Monoclinic Ga3Al2PSb2As2 from first principles

Ga3Al2PSb2As2 was derived from Ga3Al2PAs4 (Cm; itself made from GaAs by substitution) by replacing 50% of the As by Sb in an ordered pattern.

How was it computed?
Structure relaxed by PBE in the program VASP. Also run on that structure: the hybrid HSE06@PBE (GPAW). Relaxed separately: the machine-learned potential PET-OMat-S.

Computing times, on virtual CPUs of a shared server
Method | k-points | One run
PBE (VASP) | 7×7×5 | not given
r2SCAN (GPAW) | 7×7×5 | 22 min on 8 CPUs
HSE06@PBE (GPAW) | 4×4×3 | 9.5 min on 4 CPUs
PET-OMat-S | n/a | under 1 s on 1 CPU
One run is the wall time to compute the 10-atom cell from scratch, at fixed geometry with those k-points, plus any analysis of its bands, orbitals and charges, which differs between methods.

The formation energy's elemental references include orthorhombic P.

Where are the atoms?
{"space_group": "Cm (No. 8)", "abc_angstrom": [21.594, 4.162, 5.881], "angles": [90, 105.7, 90], "sites": [["Al", "2a", 0.0104, 0, 0.0226], ["Al", "2a", 0.3996, 0, 0.3737], ["P", "2a", 0.0991, 0, 0.8517], ["Ga", "2a", 0.8002, 0, 0.8095], ["Ga", "2a", 0.1962, 0, 0.1718], ["Ga", "2a", 0.5936, 0, 0.6205], ["As", "2a", 0.502, 0, 0.2524], ["Sb", "2a", 0.9048, 0, 0.6551], ["As", "2a", 0.2983, 0, 0.0462], ["Sb", "2a", 0.6958, 0, 0.4465]]}

What does the calculation predict?
Method | Band gap (eV) | Formation energy (eV/atom) | Volume per atom (Å³) | Bulk modulus (GPa)
PBE | 0.33 | −0.291 | 25.44 | n/a
HSE06@PBE | 0.97 | n/a | n/a | n/a
PET-OMat-S | n/a | −0.281 | 25.46 | 57

In PBE the gap is nearly direct; the valence edge is mainly Sb p and As p.

What is known of its stability?
At 0 K, PET-OMat-S finds no imaginary vibration in a supercell of 20 atoms. Its PBE energy of mixing from Ga3Al2PAs4 and Ga3Al2PSb4 in the Cm structure is +15 meV/atom.